Relaxed structures: TiO2

Films of TiO2 with (001) faces were cut to different thicknesses. Each has the bulk's composition, and bare surfaces. The in-plane lattice was held at the bulk's, and all atoms relaxed.

The (001) surface of TiO2 (P21/c), 5.0 Å film, relaxed in PBE (Quantum ESPRESSO):
12
Lattice="4.8556 0 0 0 4.9069 0 0 0 17.6098" pbc="T T F"
O 0.563 1.577 6.697
O 2.991 4.031 6.697
Ti 1.679 0.447 7.509
Ti 4.107 2.901 7.509
O 3.125 1.439 8.195
O 0.698 3.893 8.195
O 1.102 1.014 9.415
O 3.53 3.467 9.415
Ti 2.548 2.006 10.101
Ti 0.121 4.46 10.101
O 3.664 0.876 10.913
O 1.236 3.329 10.913

The (001) surface of TiO2 (P21/c), 7.5 Å film, relaxed in PBE (Quantum ESPRESSO):
18
Lattice="4.8556 0 0 0 4.9069 0 0 0 20.1191" pbc="T T F"
O 0.467 1.503 6.625
O 2.895 3.957 6.625
Ti 1.579 0.376 7.443
Ti 4.007 2.829 7.443
O 3.02 1.373 8.153
O 0.592 3.826 8.153
O 0.954 0.991 9.309
O 3.382 3.444 9.309
Ti 2.339 1.993 10.06
Ti 4.766 4.447 10.06
O 3.723 0.991 10.81
O 1.295 3.444 10.81
O 1.657 1.373 11.967
O 4.085 3.826 11.967
Ti 3.098 0.376 12.676
Ti 0.671 2.829 12.676
O 4.21 1.503 13.494
O 1.783 3.957 13.494

The (001) surface of TiO2 (P21/c), 10.0 Å film, relaxed in PBE (Quantum ESPRESSO):
24
Lattice="4.8556 0 0 0 4.9069 0 0 0 22.6284" pbc="T T F"
O 0.366 1.567 6.565
O 2.794 4.02 6.565
Ti 1.477 0.441 7.383
Ti 3.905 2.894 7.383
O 2.921 1.435 8.095
O 0.493 3.889 8.095
O 0.848 1.06 9.243
O 3.275 3.514 9.243
Ti 2.237 2.058 9.997
Ti 4.664 4.512 9.997
O 3.615 1.056 10.769
O 1.187 3.509 10.769
O 1.512 1.398 11.86
O 3.939 3.851 11.86
Ti 2.891 0.395 12.632
Ti 0.463 2.849 12.631
O 4.28 1.393 13.385
O 1.852 3.847 13.385
O 2.207 1.018 14.533
O 4.634 3.472 14.533
Ti 3.65 2.013 15.245
Ti 1.223 4.466 15.245
O 4.761 0.887 16.064
O 2.333 3.34 16.064
